Relaxed structures: Pb5CdS5Te

One point defect at a time was put into Pb5CdS5Te: Pb vacancy (site 3 of 5); Pb vacancy (site 5 of 5). The perfect cell has 24 atoms. Its lattice was held, and the atoms relaxed.

Pb5CdS5Te (P1), relaxed in PBE (VASP):
24
Lattice="-2.2119 -4.3021 7.0094 2.2119 -4.3021 -7.0094 11.3004 2.151 0.4764" pbc="T T T"
S 11.045 -2.152 -4.96
S 7.551 -4.302 -4.862
Pb 8.645 -2.152 -3.296
Pb 4.809 -4.301 -3.13
S 10.329 -4.301 -1.529
S 10.329 0.001 -1.529
S 6.247 -6.454 -1.336
S 2.751 -4.302 -1.264
S 6.247 -2.152 -1.336
Pb 11.346 -2.151 0.146
Pb 3.806 -6.453 0.231
Pb 7.406 -4.302 0.242
Pb 3.806 -2.151 0.231
Pb 7.406 0 0.242
S 8.834 -2.152 2.049
S 5.339 -4.302 2.148
Te 1.062 -6.453 2.152
Te 1.062 -2.151 2.152
Cd 9.634 -4.303 3.417
Cd 9.634 -0.001 3.417
Pb 6.433 -2.152 3.714
Pb 2.597 -4.301 3.879
S 0.539 -4.302 5.745
Pb 9.134 -2.151 7.156

A neutral Pb vacancy (site 3 of 5) in Pb5CdS5Te (P1), 24-atom cell, relaxed in PBE (VASP):
23
Lattice="-2.2119 -4.3021 7.0094 2.2119 -4.3021 -7.0094 11.3004 2.151 0.4764" pbc="T T T"
S 11.011 -2.15 -4.965
S 7.554 -4.338 -4.775
Pb 8.619 -2.122 -3.314
Pb 4.71 -4.314 -3.025
S 10.398 -4.296 -1.517
S 10.357 -0.02 -1.546
S 6.223 -2.158 -1.356
S 2.748 -4.244 -1.196
Pb 0.112 -4.323 -0.357
Pb 3.741 -2.127 0.208
Pb 7.314 -4.334 0.269
Pb 7.312 0.04 0.285
S 8.915 -2.147 1.954
Te 1.102 -6.465 2.052
S 5.341 -4.261 2.222
Te 1.054 -2.152 2.161
Cd 9.589 -0.011 3.357
Cd 9.753 -4.277 3.468
Pb 6.434 -2.161 3.76
Pb 2.513 -4.293 3.943
S 4.156 -2.138 5.511
S 0.492 -4.409 5.726
Pb -2.076 -4.285 6.641

A neutral Pb vacancy (site 5 of 5) in Pb5CdS5Te (P1), 24-atom cell, relaxed in PBE (VASP):
23
Lattice="-2.2119 -4.3021 7.0094 2.2119 -4.3021 -7.0094 11.3004 2.151 0.4764" pbc="T T T"
S 10.95 -2.052 -5.096
Te 3.355 -2.853 -4.554
Pb 8.593 -2.217 -3.347
S 10.33 -4.177 -1.631
S 10.406 -0.077 -1.55
S 6.171 -2.017 -1.4
S 2.643 -4.318 -1.106
Pb 11.316 -2.153 0.065
Pb 3.723 -6.472 0.217
Pb 7.334 -4.424 0.197
Pb 3.745 -2.161 0.207
Pb 7.449 -0.044 0.221
S 5.331 -4.26 2.064
S 5.421 -0.041 2.107
S 8.926 -2.15 2.184
Te 1.117 -1.369 2.429
Cd 9.669 0.098 3.337
Cd 9.685 -4.352 3.383
Pb 6.437 -2.119 3.643
Pb 2.784 -4.34 4.098
S 0.494 -4.286 5.63
S 3.987 -2.301 5.685
Pb 9.109 -2.146 7.036
